Relaxed structures: Ca2IrRhGe4

In Ca2IrRhGe4, one Ge atom in 16 (next to 1 Ge, 2 Ir and 1 Rh) was replaced by Al, Zn or Bi. All runs used one cell of 32 atoms, in which the atoms and the lattice relaxed.

Ca2IrRhGe4 (Amm2), relaxed in r2SCAN:
{"group": "Amm2", "cell": {"a": 6.888, "b": 4.115, "c": 10.717}, "sites": [["Ca", "2a", 0, 0, 0.9989], ["Ca", "2b", 0.5, 0, 0.8645], ["Ge", "4c", 0.1988, 0, 0.2809], ["Ge", "4c", 0.2988, 0, 0.586], ["Ir", "2b", 0.5, 0, 0.1408], ["Rh", "2a", 0, 0, 0.7233]]}

Ca2IrRhGe4 (Amm2), relaxed in PBEsol:
{"group": "Amm2", "cell": {"a": 6.827, "b": 4.124, "c": 10.477}, "sites": [["Ca", "2a", 0, 0, 0.0017], ["Ca", "2b", 0.5, 0, 0.8618], ["Ge", "4c", 0.1988, 0, 0.2849], ["Ge", "4c", 0.2983, 0, 0.5817], ["Ir", "2b", 0.5, 0, 0.14], ["Rh", "2a", 0, 0, 0.7244]]}

Ca2IrRhGe4 (Amm2), relaxed in r2SCAN+SOC:
{"group": "Amm2", "cell": {"a": 6.886, "b": 4.11, "c": 10.726}, "sites": [["Ca", "2a", 0, 0, 0.9988], ["Ca", "2b", 0.5, 0, 0.8645], ["Ge", "4c", 0.1989, 0, 0.2811], ["Ge", "4c", 0.2987, 0, 0.5858], ["Ir", "2b", 0.5, 0, 0.141], ["Rh", "2a", 0, 0, 0.7231]]}

Al substituting for Ge (next to 1 Ge, 2 Ir and 1 Rh) in Ca2IrRhGe4 (Amm2), 1 in 16, relaxed in r2SCAN:
32
Lattice="-6.867 4.1299 0.0161 6.867 4.1299 -0.0161 0.0245 0 -10.6719" pbc="T T T"
Ca 0.05 4.13 -10.654
Ca -3.392 4.13 -9.258
Ca 3.44 4.13 -9.216
Ge 1.379 2.032 -8.271
Ge -1.333 2.082 -8.342
Ge -1.333 6.177 -8.342
Ge 1.379 6.228 -8.271
Rh 0.005 4.13 -7.7
Rh 6.832 4.13 -7.694
Ir 3.472 2.097 -6.831
Ir 3.472 6.163 -6.831
Al -4.758 4.13 -6.363
Ge -2.086 4.13 -6.274
Ge 2.072 4.13 -6.214
Ge 4.853 4.13 -6.132
Ca -0.008 2.115 -5.316
Ca -0.008 6.145 -5.316
Ca 3.446 2.076 -3.889
Ca 3.446 6.183 -3.889
Ge -5.496 4.13 -3.116
Ge -1.36 4.13 -2.997
Ge 1.366 4.13 -3.011
Ge 5.521 4.13 -3.022
Rh -0.008 2.062 -2.394
Rh -0.008 6.198 -2.394
Ir -3.449 4.13 -1.536
Ir 3.443 4.13 -1.513
Ge -2.053 2.07 -0.898
Ge 2.059 2.06 -0.943
Ge -2.053 6.19 -0.898
Ge 2.059 6.2 -0.943
Ca -6.852 4.13 0.011

Al substituting for Ge (next to 1 Ge, 2 Ir and 1 Rh) in Ca2IrRhGe4 (Amm2), 1 in 16, relaxed in PBEsol:
32
Lattice="-6.8093 4.1347 0.0147 6.8093 4.1347 -0.0147 0.0227 0 -10.447" pbc="T T T"
Ca -3.372 4.135 -9.028
Ca 3.409 4.135 -8.997
Ge -1.325 2.085 -8.213
Ge -1.325 6.184 -8.213
Ge 1.366 2.035 -8.141
Ge 1.366 6.234 -8.141
Rh 0.008 4.135 -7.552
Rh 6.775 4.135 -7.553
Ir 3.444 2.097 -6.685
Ir 3.444 6.172 -6.685
Al -4.731 4.135 -6.157
Ge -2.061 4.135 -6.098
Ge 2.05 4.135 -6.051
Ge 4.814 4.135 -5.981
Ca -0.011 2.114 -5.231
Ca -0.011 6.155 -5.231
Ca 3.416 2.078 -3.782
Ca 3.416 6.191 -3.782
Ge -5.448 4.135 -3.081
Ge -1.35 4.135 -2.971
Ge 1.357 4.135 -2.984
Ge 5.473 4.135 -2.996
Rh -0.006 2.064 -2.349
Rh -0.006 6.205 -2.349
Ir -3.419 4.135 -1.488
Ir 3.415 4.135 -1.469
Ge 2.039 2.064 -0.876
Ge 2.039 6.206 -0.876
Ge -2.031 2.072 -0.838
Ge -2.031 6.197 -0.838
Ca -6.794 4.135 -0.02
Ca 0.022 4.135 -0.011

Al substituting for Ge (next to 1 Ge, 2 Ir and 1 Rh) in Ca2IrRhGe4 (Amm2), 1 in 16, relaxed in r2SCAN+SOC:
32
Lattice="-6.873 4.1221 0.0156 6.873 4.1221 -0.0156 0.0237 0 -10.6795" pbc="T T T"
Ca 0.047 4.122 -10.659
Ca -3.396 4.122 -9.264
Ca 3.442 4.122 -9.224
Ge 1.381 2.028 -8.274
Ge -1.337 2.078 -8.349
Ge -1.337 6.166 -8.349
Ge 1.381 6.216 -8.274
Rh 0.005 4.122 -7.702
Rh 6.841 4.122 -7.696
Ir 3.475 2.095 -6.836
Ir 3.475 6.149 -6.836
Al -4.763 4.122 -6.363
Ge -2.089 4.122 -6.277
Ge 2.072 4.122 -6.22
Ge 4.86 4.122 -6.139
Ca -0.009 2.112 -5.317
Ca -0.009 6.133 -5.317
Ca 3.449 2.073 -3.892
Ca 3.449 6.171 -3.892
Ge -5.499 4.122 -3.12
Ge -1.364 4.122 -3
Ge 1.369 4.122 -3.012
Ge 5.524 4.122 -3.029
Rh -0.008 2.058 -2.394
Rh -0.008 6.186 -2.394
Ir -3.452 4.122 -1.538
Ir 3.447 4.122 -1.517
Ge -2.053 2.066 -0.901
Ge 2.059 2.057 -0.944
Ge -2.053 6.178 -0.901
Ge 2.059 6.187 -0.944
Ca -6.858 4.122 0.012

Zn substituting for Ge (next to 1 Ge, 2 Ir and 1 Rh) in Ca2IrRhGe4 (Amm2), 1 in 16, relaxed in r2SCAN:
32
Lattice="-6.8345 4.1439 0.0166 6.8345 4.1439 -0.0166 0.0253 0 -10.6212" pbc="T T T"
Ca 0.04 4.144 -10.611
Ca -3.414 4.144 -9.155
Ca 3.431 4.144 -9.179
Ge -1.304 2.093 -8.361
Ge -1.304 6.195 -8.361
Ge 1.377 2.034 -8.2
Ge 1.377 6.253 -8.2
Rh 0.005 4.144 -7.662
Rh 6.809 4.144 -7.71
Ir 3.502 2.146 -6.831
Ir 3.502 6.142 -6.831
Ge -2.135 4.144 -6.238
Ge 2.06 4.144 -6.167
Ge 4.843 4.144 -6.151
Zn -4.769 4.144 -6.14
Ca -0.019 2.112 -5.309
Ca -0.019 6.176 -5.309
Ca -3.407 2.073 -3.86
Ca -3.407 6.215 -3.86
Ge -5.474 4.144 -3.104
Ge -1.359 4.144 -2.988
Ge 1.359 4.144 -3.017
Ge 5.502 4.144 -3.041
Rh -0.008 2.075 -2.382
Rh -0.008 6.213 -2.382
Ir -3.439 4.144 -1.494
Ir 3.437 4.144 -1.516
Ge -2.047 2.078 -0.878
Ge 2.054 2.075 -0.919
Ge -2.047 6.21 -0.878
Ge 2.054 6.213 -0.919
Ca -6.817 4.144 -0.016

Zn substituting for Ge (next to 1 Ge, 2 Ir and 1 Rh) in Ca2IrRhGe4 (Amm2), 1 in 16, relaxed in PBEsol:
32
Lattice="-6.7717 4.1477 0.0169 6.7717 4.1477 -0.0169 0.0261 0 -10.4091" pbc="T T T"
Ca 3.402 4.148 -8.974
Ca -3.387 4.148 -8.936
Ge -1.298 2.093 -8.231
Ge -1.298 6.202 -8.231
Ge 1.365 2.043 -8.093
Ge 1.365 6.253 -8.093
Rh 6.755 4.148 -7.579
Rh 0.001 4.148 -7.519
Ir 3.464 2.144 -6.691
Ir 3.464 6.151 -6.691
Ge -2.106 4.148 -6.062
Zn -4.727 4.148 -5.968
Ge 2.036 4.148 -6.013
Ge 4.804 4.148 -6.005
Ca -0.013 2.103 -5.232
Ca -0.013 6.192 -5.232
Ca -3.377 2.077 -3.759
Ca -3.377 6.218 -3.759
Ge -5.422 4.148 -3.06
Ge -1.349 4.148 -2.967
Ge 1.35 4.148 -2.993
Ge 5.448 4.148 -3.016
Rh -0.005 2.077 -2.341
Rh -0.005 6.218 -2.341
Ir 3.407 4.148 -1.475
Ir -3.404 4.148 -1.444
Ge 2.031 2.079 -0.853
Ge 2.031 6.217 -0.853
Ge -2.021 2.079 -0.821
Ge -2.021 6.216 -0.821
Ca -6.752 4.148 -0.041
Ca 0.013 4.148 -0.015

Zn substituting for Ge (next to 1 Ge, 2 Ir and 1 Rh) in Ca2IrRhGe4 (Amm2), 1 in 16, relaxed in r2SCAN+SOC:
32
Lattice="-6.8483 4.1339 0.0163 6.8483 4.1339 -0.0163 0.0248 0 -10.6272" pbc="T T T"
Ca 0.039 4.134 -10.613
Ca -3.423 4.134 -9.163
Ca 3.436 4.134 -9.189
Ge -1.312 2.086 -8.362
Ge -1.312 6.182 -8.362
Ge 1.38 2.031 -8.201
Ge 1.38 6.237 -8.201
Rh 0.004 4.134 -7.665
Rh 6.827 4.134 -7.711
Ir 3.506 2.141 -6.836
Ir 3.506 6.126 -6.836
Ge -2.138 4.134 -6.247
Ge 2.062 4.134 -6.174
Ge 4.858 4.134 -6.16
Zn -4.778 4.134 -6.143
Ca -0.018 2.108 -5.308
Ca -0.018 6.16 -5.308
Ca -3.413 2.067 -3.865
Ca -3.413 6.201 -3.865
Ge -5.482 4.134 -3.103
Ge -1.365 4.134 -2.986
Ge 1.365 4.134 -3.016
Ge 5.512 4.134 -3.043
Rh -0.008 2.07 -2.381
Rh -0.008 6.198 -2.381
Ir -3.446 4.134 -1.496
Ir 3.446 4.134 -1.52
Ge -2.049 2.073 -0.883
Ge 2.056 2.071 -0.923
Ge -2.049 6.195 -0.883
Ge 2.056 6.197 -0.923
Ca -6.83 4.134 -0.012

Bi substituting for Ge (next to 1 Ge, 2 Ir and 1 Rh) in Ca2IrRhGe4 (Amm2), 1 in 16, relaxed in r2SCAN:
32
Lattice="-6.9829 4.1121 0.0109 6.9829 4.1121 -0.0109 0.0167 0 -10.8185" pbc="T T T"
Ca 6.989 4.112 -10.81
Ca -3.485 4.112 -9.377
Ca 3.526 4.112 -9.375
Ge -1.342 2.058 -8.528
Ge -1.342 6.166 -8.528
Ge 1.442 2.055 -8.441
Ge 1.442 6.17 -8.441
Rh 0.08 4.112 -7.908
Rh 6.955 4.112 -7.882
Ir -3.389 2.018 -6.994
Ir -3.389 6.206 -6.994
Ge -2.05 4.112 -6.554
Ge 2.104 4.112 -6.399
Ge 4.924 4.112 -6.397
Bi -4.998 4.112 -6.008
Ca -0.135 2.203 -5.368
Ca -0.135 6.021 -5.368
Ca 3.501 2.115 -3.925
Ca 3.501 6.109 -3.925
Ge -1.408 4.112 -2.999
Ge 1.38 4.112 -2.979
Ge 5.599 4.112 -3.019
Ge -5.583 4.112 -2.897
Rh -0.001 2.053 -2.386
Rh -0.001 6.171 -2.386
Ir -3.476 4.112 -1.498
Ir 3.499 4.112 -1.513
Ge -2.084 2.054 -0.94
Ge 2.09 2.063 -0.92
Ge -2.084 6.17 -0.94
Ge 2.09 6.161 -0.92
Ca -0.006 4.112 -0.003

Bi substituting for Ge (next to 1 Ge, 2 Ir and 1 Rh) in Ca2IrRhGe4 (Amm2), 1 in 16, relaxed in PBEsol:
32
Lattice="-6.9148 4.124 0.0064 6.9148 4.124 -0.0064 0.0098 0 -10.5942" pbc="T T T"
Ca -3.457 4.124 -9.152
Ca 3.488 4.124 -9.154
Ge -1.342 2.067 -8.381
Ge -1.342 6.181 -8.381
Ge 1.413 2.061 -8.314
Ge 1.413 6.187 -8.314
Rh 0.058 4.124 -7.754
Rh 6.871 4.124 -7.739
Ir -3.373 2.017 -6.84
Ir -3.373 6.231 -6.84
Ge -2.041 4.124 -6.357
Ge 2.073 4.124 -6.234
Ge 4.879 4.124 -6.209
Bi -4.957 4.124 -5.887
Ca -0.128 2.203 -5.287
Ca -0.128 6.045 -5.287
Ca 3.47 2.108 -3.819
Ca 3.47 6.14 -3.819
Ge -1.388 4.124 -2.97
Ge 1.372 4.124 -2.96
Ge 5.55 4.124 -3.004
Ge -5.53 4.124 -2.856
Rh 0.004 2.06 -2.345
Rh 0.004 6.188 -2.345
Ir 3.473 4.124 -1.474
Ir -3.438 4.124 -1.449
Ge -2.058 2.06 -0.879
Ge 2.07 2.072 -0.855
Ge -2.058 6.188 -0.879
Ge 2.07 6.176 -0.855
Ca -0.004 4.124 -0.031
Ca 6.905 4.124 -0.017

Bi substituting for Ge (next to 1 Ge, 2 Ir and 1 Rh) in Ca2IrRhGe4 (Amm2), 1 in 16, relaxed in r2SCAN+SOC:
32
Lattice="-6.9828 4.1051 0.0126 6.9828 4.1051 -0.0126 0.0193 0 -10.8349" pbc="T T T"
Ca 6.99 4.105 -10.822
Ca -3.48 4.105 -9.392
Ca 3.529 4.105 -9.391
Ge 1.447 2.05 -8.462
Ge -1.338 2.054 -8.545
Ge -1.338 6.156 -8.545
Ge 1.447 6.161 -8.462
Rh 0.088 4.105 -7.927
Rh 6.961 4.105 -7.889
Ir -3.386 2.016 -7.01
Ir -3.386 6.194 -7.01
Ge -2.043 4.105 -6.576
Ge 2.106 4.105 -6.413
Ge 4.925 4.105 -6.411
Bi -4.998 4.105 -6
Ca -0.135 2.2 -5.375
Ca -0.135 6.01 -5.375
Ca 3.499 2.11 -3.932
Ca 3.499 6.1 -3.932
Ge -1.41 4.105 -3.004
Ge 1.38 4.105 -2.986
Ge 5.596 4.105 -3.027
Ge -5.583 4.105 -2.888
Rh -0.002 2.049 -2.384
Rh -0.002 6.162 -2.384
Ir -3.475 4.105 -1.497
Ir 3.496 4.105 -1.516
Ge -2.084 2.049 -0.94
Ge 2.088 2.06 -0.915
Ge 2.088 6.15 -0.915
Ge -2.084 6.161 -0.94
Ca -0.007 4.105 -0.005
